Relaxed structures: CoAl7

The amount of Ge in CoAl7 was varied, by putting it in place of one Al atom (site 2 of 5) in cells of 32, 16 and 8 atoms. In each cell the atoms and the lattice relaxed.

Ge substituting for Al (site 2 of 5) in CoAl7 (P2/m), 3.57% Ge, relaxed in r2SCAN (VASP):
{"group": "C2/m", "cell": {"a": 9.366, "b": 11.235, "c": 9.472, "beta": 109.37}, "sites": [["Al", "2c", 0, 0, 0.5], ["Al", "4h", 0, 0.249, 0.5], ["Al", "4i", 0.2496, 0.5, 0.7572], ["Al", "4i", 0.2499, 0, 0.7548], ["Al", "8j", 0.0012, 0.3733, 0.2238], ["Al", "8j", 0.0018, 0.1243, 0.2275], ["Al", "8j", 0.2489, 0.2511, 0.7548], ["Al", "8j", 0.2493, 0.1249, 0.9991], ["Al", "8j", 0.2497, 0.3745, 0.4998], ["Co", "2a", 0, 0, 0], ["Co", "2b", 0, 0.5, 0], ["Co", "4g", 0, 0.2481, 0], ["Ge", "2d", 0, 0.5, 0.5]]}

Ge substituting for Al (site 2 of 5) in CoAl7 (P2/m), 3.57% Ge, relaxed in PBEsol (VASP):
{"group": "C2/m", "cell": {"a": 9.393, "b": 11.297, "c": 9.501, "beta": 109.42}, "sites": [["Al", "2c", 0, 0, 0.5], ["Al", "4h", 0, 0.2492, 0.5], ["Al", "4i", 0.2489, 0.5, 0.7571], ["Al", "4i", 0.2497, 0, 0.7552], ["Al", "8j", 0.0016, 0.3734, 0.2226], ["Al", "8j", 0.0021, 0.1242, 0.2259], ["Al", "8j", 0.2486, 0.2512, 0.7552], ["Al", "8j", 0.2494, 0.125, 0.9992], ["Al", "8j", 0.2496, 0.3745, 0.4997], ["Co", "2a", 0, 0, 0], ["Co", "2b", 0, 0.5, 0], ["Co", "4g", 0, 0.2478, 0], ["Ge", "2d", 0, 0.5, 0.5]]}

Ge substituting for Al (site 2 of 5) in CoAl7 (P2/m), 7.14% Ge, relaxed in r2SCAN (VASP):
16
Lattice="4.6536 2.8165 0.0054 4.6536 -2.8165 0.0054 -3.1117 0 -8.9883" pbc="T T T"
Al 4.537 -1.42 -6.975
Al 4.537 1.42 -6.975
Al 2.273 0 -6.779
Al 6.933 0 -6.792
Al 3.098 -1.408 -4.489
Al 0.771 0 -4.491
Ge 5.424 0 -4.486
Al 3.098 1.408 -4.489
Al -0.731 0 -2.204
Al 3.916 0 -2.18
Al 1.659 -1.396 -2.003
Al 1.659 1.396 -2.003
Al 4.654 -1.408 0.005
Co 2.327 0 0.003
Co 6.98 0 0.008
Al 4.654 1.408 0.005

Ge substituting for Al (site 2 of 5) in CoAl7 (P2/m), 7.14% Ge, relaxed in PBEsol (VASP):
16
Lattice="4.662 2.8354 0.0106 4.662 -2.8354 0.0106 -3.1273 0 -9.0172" pbc="T T T"
Al 4.528 -1.428 -7.001
Al 4.528 1.428 -7.001
Al 2.263 0 -6.799
Al 6.93 0 -6.803
Al 3.098 -1.418 -4.498
Al 0.767 0 -4.503
Ge 5.429 0 -4.493
Al 3.098 1.418 -4.498
Al -0.729 0 -2.208
Al 3.929 0 -2.182
Al 1.668 -1.407 -1.995
Al 1.668 1.407 -1.995
Al 4.662 -1.418 0.011
Co 2.331 0 0.005
Co 6.993 0 0.016
Al 4.662 1.418 0.011

Ge substituting for Al (site 2 of 5) in CoAl7 (P2/m), 14.3% Ge, relaxed in r2SCAN (VASP):
8
Lattice="0 -2.8264 0 -4.6639 0 -0.0034 1.5494 0 -8.9759" pbc="T T T"
Al -0.138 -1.413 -6.992
Al -2.397 0 -6.783
Al -1.557 -1.413 -4.49
Ge 0.775 0 -4.488
Al -0.718 0 -2.197
Al -2.976 -1.413 -1.987
Al 0 -1.413 0
Co -2.332 0 -0.002

Ge substituting for Al (site 2 of 5) in CoAl7 (P2/m), 14.3% Ge, relaxed in PBEsol (VASP):
8
Lattice="0 -2.8441 0 -4.6745 0 -0.0067 1.5466 0 -8.9887" pbc="T T T"
Al -0.147 -1.422 -7.009
Al -2.409 0 -6.795
Al -1.564 -1.422 -4.498
Ge 0.773 0 -4.494
Al -0.719 0 -2.2
Al -2.981 -1.422 -1.987
Al 0 -1.422 0
Co -2.337 0 -0.003
